Relaxed structures: GaBNP

In GaBNP, one N atom in 9 was replaced by C, O or S. All runs used one cell of 36 atoms, in which the atoms and the lattice relaxed.

C substituting for N in GaBNP (P-6m2), 1 in 9, spin-polarized, relaxed in PBE+D3(BJ) (VASP):
{"group": "R3m", "cell": {"a": 9.631, "c": 20.067}, "sites": [["B", "9b", 0.2222, 0.1111, 0.2777], ["B", "9b", 0.2222, 0.1111, 0.9444], ["B", "9b", 0.2222, 0.1111, 0.6112], ["C", "3a", 0, 0, 0.7778], ["Ga", "9b", 0.2193, 0.4386, 0.4445], ["Ga", "9b", 0.2218, 0.1109, 0.4443], ["Ga", "9b", 0.2221, 0.4443, 0.7778], ["N", "3a", 0, 0, 0.111], ["N", "3a", 0, 0, 0.4444], ["N", "18c", 0.002, 0.3334, 0.1111], ["P", "9b", 0.1111, 0.2222, 0.2774], ["P", "9b", 0.1111, 0.2222, 0.6112], ["P", "9b", 0.1111, 0.2222, 0.9447]]}

O substituting for N in GaBNP (P-6m2), 1 in 9, relaxed in PBE+D3(BJ) (VASP):
{"group": "R3m", "cell": {"a": 9.602, "c": 19.445}, "sites": [["B", "9b", 0.2221, 0.1111, 0.2765], ["B", "9b", 0.2221, 0.1111, 0.6108], ["B", "9b", 0.2222, 0.1111, 0.9452], ["Ga", "9b", 0.2182, 0.4364, 0.779], ["Ga", "9b", 0.2206, 0.1103, 0.4445], ["Ga", "9b", 0.2217, 0.1109, 0.7776], ["N", "3a", 0, 0, 0.4436], ["N", "3a", 0, 0, 0.7778], ["N", "18c", 0.0015, 0.334, 0.1111], ["O", "3a", 0, 0, 0.1119], ["P", "9b", 0.1111, 0.2222, 0.611], ["P", "9b", 0.1111, 0.2222, 0.9452], ["P", "9b", 0.1111, 0.5556, 0.9437]]}

S substituting for N in GaBNP (P-6m2), 1 in 9, relaxed in PBE+D3(BJ) (VASP):
36
Lattice="4.8857 -2.7572 6.5924 -0.0551 -5.6097 -6.5924 4.7718 2.755 -6.509" pbc="T T T"
P 3.132 -3.767 -9.793
P 6.35 -3.769 -9.755
P 4.739 -0.978 -9.755
B 4.741 -2.838 -9.728
N 4.794 -4.674 -6.629
Ga 4.768 -2.822 -6.614
N 3.177 -1.873 -6.629
N 7.938 -4.667 -6.505
N 6.368 -1.898 -6.473
N 4.755 0.846 -6.505
S 1.607 -4.647 -6.122
P 6.411 -3.728 -3.255
P 4.805 -0.947 -3.255
P 4.791 -6.523 -3.235
B 3.188 -5.594 -3.192
P 3.188 -3.734 -3.195
B 1.578 -2.804 -3.192
B 4.8 -2.804 -3.214
B 8.019 -2.803 -3.198
P 1.575 -0.952 -3.235
P 8.018 -0.945 -3.22
B 6.41 -0.017 -3.198
B 6.409 -5.589 -3.066
B 3.192 -0.017 -3.066
Ga 6.429 -5.362 -0.465
Ga 3.399 -0.114 -0.465
Ga 3.202 -5.568 -0.05
N 4.796 -4.63 -0.047
Ga 1.608 -2.805 -0.05
Ga 4.822 -2.791 -0.022
Ga 8.028 -2.797 0.009
N 3.216 -1.894 -0.047
Ga 9.47 -0.108 -0.009
Ga 6.42 -0.011 0.009
N 6.429 -1.863 0.058
B 4.855 -2.772 3.388
